Monoclinic CuAlSb4O12 from first principles

This crystal was built from AgAlSb4O12 (P2/m; itself made from PbSb2O6 by substitution) by replacing Ag by Cu.

PBE: plane-wave DFT, gave the structure
SevenNet-l3i5: machine-learned potential, relaxed for itself

Computing times, on virtual CPUs of a shared Intel Xeon (Granite Rapids) server
Method | k-points | One run
PBE | 7×3×6 | 2 min on 4 CPUs
r2SCAN | 7×3×6 | 2.6 min on 4 CPUs
HSE06 | 4×2×3 | 3.5 min on 6 CPUs
SevenNet-l3i5 | n/a | 1.4 s on 1 CPU
One run is the wall time to compute the 18-atom cell from scratch, at fixed geometry with those k-points, plus any analysis of its bands, orbitals and charges, which differs between methods.

The density of states is a broadened average over interpolated bands, and can be 20% or more from the value at the Fermi level itself. The orbitals' densities at the program's own Fermi level add up to more than the PBE density of states. Two such values in three are over 10% too low, and some by half. The spins were started parallel, and another order may lie lower.

The crystal is monoclinic (P2/m). Its primitive cell in fractional coordinates:
a, b, c = 4.457, 9.135, 5.21 Å; α, β, γ = 90°, 90°, 90°
O 0.7508 0.8408 0.8346
O 0.7367 0.683 0.3232
O 0.7466 0 0.3341
O 0.2492 0.8408 0.1654
O 0.2534 0 0.6659
O 0.2633 0.683 0.6768
O 0.7367 0.317 0.3232
O 0.7508 0.1592 0.8346
O 0.7396 0.5 0.8478
O 0.2633 0.317 0.6768
O 0.2604 0.5 0.1522
O 0.2492 0.1592 0.1654
Al 0 0 0
Cu 0 0.5 0.5
Sb 0.5 0.6675 0
Sb 0.5 0.8367 0.5
Sb 0.5 0.1633 0.5
Sb 0.5 0.3325 0

At 0 K, SevenNet-l3i5 finds no imaginary vibration in a supercell of 72 atoms.

Property | PBE | SevenNet-l3i5
Formation energy (eV/atom) | −1.329 | −1.391
Spin moment per atom (μB) | 0.01 | n/a
Volume per atom (Å³) | 11.78 | 11.76
Bulk modulus (GPa) | n/a | 133
Density of states within 0.4 eV of E_F (states/eV per atom) | 0.12 | n/a

It has no band gap in PBE, and the states at the Fermi level are mainly Cu d and O p.